Relaxed structures: RuFeAl2

Films of RuFeAl2 with (110) faces were cut to different thicknesses. Each has the bulk's composition, and bare surfaces. The in-plane lattice was held at the bulk's, and all atoms relaxed.

The (110) surface of RuFeAl2 (Fm-3m), 4.1 Å film, spin-polarized, relaxed in PBEsol (VASP):
8
Lattice="4.1331 0 0 0 5.8451 0 0 0 15.0675" pbc="T T F"
Al 0 1.426 6.208
Al 0 4.419 6.208
Fe 2.067 2.923 6.69
Ru 2.067 0 6.752
Ru 0 2.923 8.316
Fe 0 0 8.377
Al 2.067 1.496 8.859
Al 2.067 4.349 8.859

The (110) surface of RuFeAl2 (Fm-3m), 6.2 Å film, spin-polarized, relaxed in PBEsol (VASP):
12
Lattice="4.1331 0 0 0 5.8451 0 0 0 17.1349" pbc="T T F"
Al 0 1.454 6.438
Al 0 4.392 6.438
Ru 2.067 0 6.537
Fe 2.067 2.923 6.562
Fe 0 0 8.567
Al 2.067 1.413 8.567
Ru 0 2.923 8.567
Al 2.067 4.433 8.567
Ru 2.067 0 10.598
Fe 2.067 2.923 10.573
Al 0 1.454 10.697
Al 0 4.392 10.697

The (110) surface of RuFeAl2 (Fm-3m), 8.3 Å film, spin-polarized, relaxed in PBEsol (VASP):
16
Lattice="4.1331 0 0 0 5.8451 0 0 0 19.2024" pbc="T T F"
Al 0 1.405 6.384
Al 0 4.44 6.384
Ru 2.067 0 6.58
Fe 2.067 2.923 6.626
Ru 0 2.923 8.431
Fe 0 0 8.536
Al 2.067 1.409 8.668
Al 2.067 4.436 8.668
Al 0 1.514 10.534
Al 0 4.331 10.534
Fe 2.067 2.923 10.666
Ru 2.067 0 10.771
Fe 0 0 12.576
Ru 0 2.923 12.622
Al 2.067 1.518 12.818
Al 2.067 4.327 12.818
